Relaxed structures: GaB3N3P

The amount of S in GaB3N3P was varied, by putting it in place of one N atom (next to 1 B) in cells of 72, 32 and 16 atoms. In each cell the atoms and the lattice relaxed.

GaB3N3P (P3m1), relaxed in r2SCAN:
{"group": "P3m1", "cell": {"a": 2.892, "c": 9.629}, "sites": [["B", "1a", 0, 0, 0.0228], ["B", "1c", "2/3", "1/3", 0.2373], ["B", "1c", "2/3", "1/3", 0.7366], ["Ga", "1a", 0, 0, 0.4926], ["N", "1a", 0, 0, 0.2905], ["N", "1c", "2/3", "1/3", 0.076], ["N", "1c", "2/3", "1/3", 0.5752], ["P", "1a", 0, 0, 0.8189]]}

S substituting for N (next to 1 B) in GaB3N3P (P3m1), 3.7% S, relaxed in r2SCAN:
{"group": "R3m", "cell": {"a": 8.727, "c": 29.136}, "sites": [["B", "3a", 0, 0, 0.0237], ["B", "3a", 0, 0, 0.1893], ["B", "3a", 0, 0, 0.3697], ["B", "3a", 0, 0, 0.5231], ["B", "3a", 0, 0, 0.6897], ["B", "3a", 0, 0, 0.8563], ["B", "9b", 0.2194, 0.4387, 0.1195], ["B", "9b", 0.2219, 0.4438, 0.7852], ["B", "9b", 0.2221, 0.4442, 0.4517], ["B", "18c", 0.0003, 0.3335, 0.3566], ["B", "18c", 0.001, 0.3334, 0.5228], ["Ga", "9b", 0.2089, 0.4179, 0.9381], ["Ga", "9b", 0.2214, 0.1107, 0.9419], ["Ga", "9b", 0.2218, 0.1109, 0.6084], ["N", "3a", 0, 0, 0.1363], ["N", "3a", 0, 0, 0.47], ["N", "3a", 0, 0, 0.636], ["N", "3a", 0, 0, 0.803], ["N", "3a", 0, 0, 0.97], ["N", "9b", 0.2212, 0.4425, 0.8732], ["N", "9b", 0.2219, 0.4437, 0.2079], ["N", "9b", 0.2221, 0.4442, 0.541], ["N", "18c", 0.0003, 0.3335, 0.8032], ["N", "18c", 0.0012, 0.336, 0.303], ["P", "9b", 0.2178, 0.4356, 0.0529], ["P", "9b", 0.222, 0.111, 0.7172], ["P", "9b", 0.2221, 0.4442, 0.7176], ["S", "3a", 0, 0, 0.3061]]}

S substituting for N (next to 1 B) in GaB3N3P (P3m1), 3.7% S, relaxed in PBEsol:
{"group": "R3m", "cell": {"a": 8.683, "c": 29.151}, "sites": [["B", "3a", 0, 0, 0.0237], ["B", "3a", 0, 0, 0.1893], ["B", "3a", 0, 0, 0.3707], ["B", "3a", 0, 0, 0.5231], ["B", "3a", 0, 0, 0.6895], ["B", "3a", 0, 0, 0.8563], ["B", "9b", 0.2194, 0.4387, 0.1198], ["B", "9b", 0.2218, 0.4437, 0.7854], ["B", "9b", 0.2221, 0.4441, 0.4519], ["B", "18c", 0.0004, 0.3334, 0.3563], ["B", "18c", 0.0011, 0.3335, 0.5229], ["Ga", "9b", 0.2097, 0.4193, 0.9379], ["Ga", "9b", 0.221, 0.1105, 0.9416], ["Ga", "9b", 0.2219, 0.1109, 0.6081], ["N", "3a", 0, 0, 0.1361], ["N", "3a", 0, 0, 0.4698], ["N", "3a", 0, 0, 0.6361], ["N", "3a", 0, 0, 0.8029], ["N", "3a", 0, 0, 0.9704], ["N", "9b", 0.2215, 0.4429, 0.8728], ["N", "9b", 0.222, 0.4439, 0.2075], ["N", "9b", 0.2221, 0.4443, 0.5406], ["N", "18c", 0.0001, 0.3337, 0.4697], ["N", "18c", 0.0012, 0.3359, 0.3031], ["P", "9b", 0.2171, 0.4343, 0.0533], ["P", "9b", 0.222, 0.444, 0.7178], ["P", "9b", 0.222, 0.111, 0.7174], ["S", "3a", 0, 0, 0.3075]]}

S substituting for N (next to 1 B) in GaB3N3P (P3m1), 8.33% S, relaxed in r2SCAN:
{"group": "P3m1", "cell": {"a": 5.845, "c": 9.853}, "sites": [["B", "1a", 0, 0, 0.2317], ["B", "1a", 0, 0, 0.7662], ["B", "1c", "2/3", "1/3", 0.0222], ["B", "3d", 0.168, 0.336, 0.0241], ["B", "3d", 0.5004, 0.0007, 0.2331], ["B", "3d", 0.501, 0.0021, 0.7395], ["Ga", "1c", "2/3", "1/3", 0.4962], ["Ga", "3d", 0.1911, 0.3823, 0.4788], ["N", "1a", 0, 0, 0.0731], ["N", "1c", "2/3", "1/3", 0.2909], ["N", "3d", 0.1648, 0.3296, 0.282], ["N", "3d", 0.5007, 0.0014, 0.0759], ["N", "3d", 0.5037, 0.0074, 0.5827], ["P", "1c", "2/3", "1/3", 0.8215], ["P", "3d", 0.1709, 0.3418, 0.8246], ["S", "1a", 0, 0, 0.5761]]}

S substituting for N (next to 1 B) in GaB3N3P (P3m1), 8.33% S, relaxed in PBEsol:
{"group": "P3m1", "cell": {"a": 5.803, "c": 9.874}, "sites": [["B", "1a", 0, 0, 0.2312], ["B", "1a", 0, 0, 0.7656], ["B", "1c", "2/3", "1/3", 0.0236], ["B", "3d", 0.1679, 0.3359, 0.0251], ["B", "3d", 0.5004, 0.0008, 0.2333], ["B", "3d", 0.5012, 0.0025, 0.7383], ["Ga", "1c", "2/3", "1/3", 0.4954], ["Ga", "3d", 0.1912, 0.3824, 0.4775], ["N", "1a", 0, 0, 0.0722], ["N", "1c", "2/3", "1/3", 0.2899], ["N", "3d", 0.1643, 0.3286, 0.2803], ["N", "3d", 0.5009, 0.0017, 0.0757], ["N", "3d", 0.5037, 0.0074, 0.584], ["P", "1c", "2/3", "1/3", 0.8233], ["P", "3d", 0.1715, 0.343, 0.8261], ["S", "1a", 0, 0, 0.5776]]}

S substituting for N (next to 1 B) in GaB3N3P (P3m1), 8.33% S, relaxed in HSE06:
{"group": "P3m1", "cell": {"a": 5.821, "c": 9.834}, "sites": [["B", "1a", 0, 0, 0.2311], ["B", "1a", 0, 0, 0.7676], ["B", "1c", "2/3", "1/3", 0.0231], ["B", "3d", 0.1683, 0.3367, 0.025], ["B", "3d", 0.5005, 0.0009, 0.2332], ["B", "3d", 0.501, 0.0021, 0.7388], ["Ga", "1c", "2/3", "1/3", 0.496], ["Ga", "3d", 0.1903, 0.3806, 0.4784], ["N", "1a", 0, 0, 0.0726], ["N", "1c", "2/3", "1/3", 0.2902], ["N", "3d", 0.1646, 0.3292, 0.2814], ["N", "3d", 0.5006, 0.0012, 0.0758], ["N", "3d", 0.5033, 0.0067, 0.5822], ["P", "1c", "2/3", "1/3", 0.8215], ["P", "3d", 0.1714, 0.3428, 0.825], ["S", "1a", 0, 0, 0.5786]]}

S substituting for N (next to 1 B) in GaB3N3P (P3m1), 16.7% S, relaxed in r2SCAN:
16
Lattice="2.8278 0 0 -1.4139 2.449 0 0 0 22.3918" pbc="T T T"
N 1.414 0.816 0.045
B 1.414 0.816 1.657
N 0 0 2.116
Ga 0 0 4.171
S 1.414 0.816 7.617
B 1.414 0.816 9.425
P 0 0 10.247
B 0 0 12.222
N 1.414 0.816 12.736
B 1.414 0.816 14.296
N 0 0 14.808
Ga 0 0 16.753
N 1.414 0.816 17.582
B 1.414 0.816 19.116
P 0 0 19.971
B 0 0 21.971

S substituting for N (next to 1 B) in GaB3N3P (P3m1), 16.7% S, relaxed in PBEsol:
16
Lattice="2.812 0 0 -1.406 2.4352 0 0 0 22.1716" pbc="T T T"
N 1.406 0.812 0.1
B 1.406 0.812 1.717
N 0 0 2.163
Ga 0 0 4.229
S 1.406 0.812 7.438
B 1.406 0.812 9.241
P 0 0 10.081
B 0 0 12.055
N 1.406 0.812 12.561
B 1.406 0.812 14.125
N 0 0 14.627
Ga 0 0 16.575
N 1.406 0.812 17.421
B 1.406 0.812 18.946
P 0 0 19.818
B 0 0 21.818
